Ag2HgGeS2Se2 (C2)

The starting structure is a calculated one from the Open Quantum Materials Database.

Method
Structure relaxed by r2SCAN in our DFT code. Also run on that structure: the hybrid HSE06 (VASP). Relaxed separately: PBEsol (our DFT code) and the machine-learned potential MACE-MPA-0.

Computing times, on virtual CPUs of a shared AMD EPYC server
Method | k-points | One run
r2SCAN (our DFT code) | 5×5×5 | 96 s on 1 CPU
PBEsol (our DFT code) | 5×5×5 | 69 s on 1 CPU
mBJ (VASP) | 5×5×5 | not given
MS1 (VASP) | 5×5×5 | not given
r2SCANh (VASP) | 3×3×3 | not given
HSE06 (VASP) | 3×3×3 | not given
MACE-MPA-0 | n/a | under 1 s on 1 CPU
One run is the wall time to compute the 8-atom cell from scratch, at fixed geometry with those k-points, plus any analysis of its bands, orbitals and charges, which differs between methods.

Spin-orbit coupling is left out of the properties listed below, though the crystal holds Hg. The formation energy's elemental references include the S8 molecule.

Structure
Monoclinic, C2 (No. 5), with a = 13.146 Å, b = 5.742 Å, c = 5.785 Å, β = 115.4°
S 4c (0.1092, 0.769, 0.372)
Ge 2b (0, 0.980, 1/2)
Se 4c (0.1277, 0.220, 0.838)
Ag 4c (0.2475, 0.022, 0.291)
Hg 2a (0, 0.466, 0)

Ag has 2 S at 2.50 to 2.52 and 2 Se at 2.66 to 2.70 Å; Hg has 2 S at 2.66 and 2 Se at 2.65 Å; Ge has 2 S at 2.23 and 2 Se at 2.39 Å.

Stability
At 0 K, r2SCAN finds no imaginary vibration at the zone centre.

Properties
Property | r2SCAN | HSE06 | PBEsol | MACE-MPA-0
Band gap (eV) | 0.36 | 0.96 | 0.04 | n/a
Formation energy (eV/atom) | −0.278 | n/a | −0.206 | −0.219
Volume per atom (Å³) | 24.65 | n/a | 23.96 | 25.65
Bulk modulus (GPa) | n/a | n/a | 53 | 44
Harmonic-mean electron mass (m_e) | 0.081 | n/a | n/a | n/a
Shear modulus (GPa) | n/a | n/a | 16 | 12

In r2SCAN the valence edge is mainly S p, Se p and Ag d. mBJ in the program VASP disagrees on the harmonic-mean electron mass, giving 0.172 m_e.